Relaxed structures from a DFT study of InAs (F-43m) with Be on 3.7% of the In sites (6.6×10²⁰ cm⁻³); periodic array of neutral dopants, at the undoped r2SCAN+rVV10 lattice

They can include metastable forms, forms that only their symmetry keeps from distorting, and reference structures, such as a clean host or a free molecule. Many lattices were held, and may come from another functional.

A doped cell (BeIn26As27), relaxed in r2SCAN on the undoped crystal's lattice:
{"group": "F-43m", "cell": {"a": 18.247}, "sites": [["As", "4c", 0.25, 0.25, 0.25], ["As", "16e", 0.0744, 0.0744, 0.9256], ["As", "16e", 0.0835, 0.0835, 0.5835], ["As", "24g", 0.0822, 0.25, 0.75], ["As", "48h", 0.0834, 0.0834, 0.2494], ["Be", "4a", 0, 0, 0], ["In", "16e", 0.1665, 0.1665, 0.3335], ["In", "16e", 0.1672, 0.1672, 0.6672], ["In", "24f", 0, 0, 0.3329], ["In", "48h", 0.0019, 0.1636, 0.8364]]}
